Relaxed structures: NiFe3O6

A uniaxial stress strained NiFe3O6 along [001]. Positive strain is tensile. Indices refer to the conventional cell of the ordered crystal (Cmmm). The atoms and the rest of the lattice relaxed, so that the only stress is the imposed one.

NiFe3O6 (Cmmm), spin-polarized, relaxed in r2SCAN:
{"group": "Cmmm", "cell": {"a": 7.253, "b": 9.621, "c": 2.942}, "sites": [["Fe", "2a", 0, 0, 0], ["Fe", "4f", 0.25, 0.25, 0.5], ["Ni", "2b", 0, 0.5, 0], ["O", "4j", 0, 0.3672, 0.5], ["O", "8p", 0.1746, 0.1303, 0]]}

NiFe3O6 (Cmmm), spin-polarized, relaxed in PBEsol (doubtful):
{"group": "Cmmm", "cell": {"a": 7.166, "b": 9.459, "c": 2.736}, "sites": [["Fe", "2a", 0, 0, 0], ["Fe", "4f", 0.25, 0.25, 0.5], ["Ni", "2b", 0, 0.5, 0], ["O", "4j", 0, 0.363, 0.5], ["O", "8p", 0.1764, 0.1335, 0]]}

NiFe3O6 (Cmmm), spin-polarized, relaxed in HSE06:
{"group": "Cmmm", "cell": {"a": 7.291, "b": 9.605, "c": 2.957}, "sites": [["Fe", "2a", 0, 0, 0], ["Fe", "4f", 0.25, 0.25, 0.5], ["Ni", "2b", 0, 0.5, 0], ["O", "4j", 0, 0.3682, 0.5], ["O", "8p", 0.1735, 0.1301, 0]]}

NiFe3O6 (Cmmm), -1.5% uniaxial strain along [001], spin-polarized, relaxed in r2SCAN:
{"group": "Cmmm", "cell": {"a": 7.283, "b": 9.659, "c": 2.898}, "sites": [["Fe", "2a", 0, 0, 0], ["Fe", "4f", 0.25, 0.25, 0.5], ["Ni", "2b", 0, 0.5, 0], ["O", "4j", 0, 0.3671, 0.5], ["O", "8p", 0.1739, 0.1298, 0]]}

NiFe3O6 (Cmmm), -1.5% uniaxial strain along [001], spin-polarized, relaxed in PBEsol (doubtful):
{"group": "Cmmm", "cell": {"a": 7.261, "b": 9.508, "c": 2.695}, "sites": [["Fe", "2a", 0, 0, 0], ["Fe", "4f", 0.25, 0.25, 0.5], ["Ni", "2b", 0, 0.5, 0], ["O", "4j", 0, 0.3643, 0.5], ["O", "8p", 0.1742, 0.1333, 0]]}

NiFe3O6 (Cmmm), -1.5% uniaxial strain along [001], spin-polarized, relaxed in HSE06:
{"group": "Cmmm", "cell": {"a": 7.318, "b": 9.641, "c": 2.912}, "sites": [["Fe", "2a", 0, 0, 0], ["Fe", "4f", 0.25, 0.25, 0.5], ["Ni", "2b", 0, 0.5, 0], ["O", "4j", 0, 0.3679, 0.5], ["O", "8p", 0.1728, 0.1296, 0]]}

NiFe3O6 (Cmmm), -3% uniaxial strain along [001], spin-polarized, relaxed in r2SCAN:
{"group": "Cmmm", "cell": {"a": 7.313, "b": 9.699, "c": 2.854}, "sites": [["Fe", "2a", 0, 0, 0], ["Fe", "4f", 0.25, 0.25, 0.5], ["Ni", "2b", 0, 0.5, 0], ["O", "4j", 0, 0.367, 0.5], ["O", "8p", 0.1732, 0.1294, 0]]}

NiFe3O6 (Cmmm), -3% uniaxial strain along [001], spin-polarized, relaxed in PBEsol (doubtful):
{"group": "Cmmm", "cell": {"a": 7.313, "b": 9.558, "c": 2.654}, "sites": [["Fe", "2a", 0, 0, 0], ["Fe", "4f", 0.25, 0.25, 0.5], ["Ni", "2b", 0, 0.5, 0], ["O", "4j", 0, 0.3644, 0.5], ["O", "8p", 0.173, 0.1328, 0]]}

NiFe3O6 (Cmmm), -3% uniaxial strain along [001], spin-polarized, relaxed in HSE06:
{"group": "Cmmm", "cell": {"a": 7.343, "b": 9.68, "c": 2.867}, "sites": [["Fe", "2a", 0, 0, 0], ["Fe", "4f", 0.25, 0.25, 0.5], ["Ni", "2b", 0, 0.5, 0], ["O", "4j", 0, 0.3676, 0.5], ["O", "8p", 0.1721, 0.129, 0]]}

NiFe3O6 (Cmmm), -4.5% uniaxial strain along [001], spin-polarized, relaxed in r2SCAN:
{"group": "Cmmm", "cell": {"a": 7.343, "b": 9.741, "c": 2.809}, "sites": [["Fe", "2a", 0, 0, 0], ["Fe", "4f", 0.25, 0.25, 0.5], ["Ni", "2b", 0, 0.5, 0], ["O", "4j", 0, 0.3669, 0.5], ["O", "8p", 0.1725, 0.1289, 0]]}

NiFe3O6 (Cmmm), -4.5% uniaxial strain along [001], spin-polarized, relaxed in PBEsol (doubtful):
{"group": "Cmmm", "cell": {"a": 7.338, "b": 9.606, "c": 2.613}, "sites": [["Fe", "2a", 0, 0, 0], ["Fe", "4f", 0.25, 0.25, 0.5], ["Ni", "2b", 0, 0.5, 0], ["O", "4j", 0, 0.364, 0.5], ["O", "8p", 0.1724, 0.1322, 0]]}

NiFe3O6 (Cmmm), -4.5% uniaxial strain along [001], spin-polarized, relaxed in HSE06:
{"group": "Cmmm", "cell": {"a": 7.367, "b": 9.721, "c": 2.823}, "sites": [["Fe", "2a", 0, 0, 0], ["Fe", "4f", 0.25, 0.25, 0.5], ["Ni", "2b", 0, 0.5, 0], ["O", "4j", 0, 0.3671, 0.5], ["O", "8p", 0.1715, 0.1284, 0]]}

NiFe3O6 (Cmmm), -4.5% uniaxial strain along [001], other dimensions held, spin-polarized, relaxed in r2SCAN:
{"group": "Cmmm", "cell": {"a": 7.255, "b": 9.62, "c": 2.809}, "sites": [["Fe", "2a", 0, 0, 0], ["Fe", "4f", 0.25, 0.25, 0.5], ["Ni", "2b", 0, 0.5, 0], ["O", "4j", 0, 0.3655, 0.5], ["O", "8p", 0.1743, 0.1287, 0]]}

NiFe3O6 (Cmmm), -4.5% uniaxial strain along [001], other dimensions held, spin-polarized, relaxed in PBEsol (doubtful):
{"group": "Cmmm", "cell": {"a": 7.165, "b": 9.459, "c": 2.613}, "sites": [["Fe", "2a", 0, 0, 0], ["Fe", "4f", 0.25, 0.25, 0.5], ["Ni", "2b", 0, 0.5, 0], ["O", "4j", 0, 0.3594, 0.5], ["O", "8p", 0.1758, 0.1312, 0]]}

NiFe3O6 (Cmmm), -4.5% uniaxial strain along [001], other dimensions held, spin-polarized, relaxed in HSE06:
{"group": "Cmmm", "cell": {"a": 7.29, "b": 9.608, "c": 2.823}, "sites": [["Fe", "2a", 0, 0, 0], ["Fe", "4f", 0.25, 0.25, 0.5], ["Ni", "2b", 0, 0.5, 0], ["O", "4j", 0, 0.3665, 0.5], ["O", "8p", 0.173, 0.1282, 0]]}
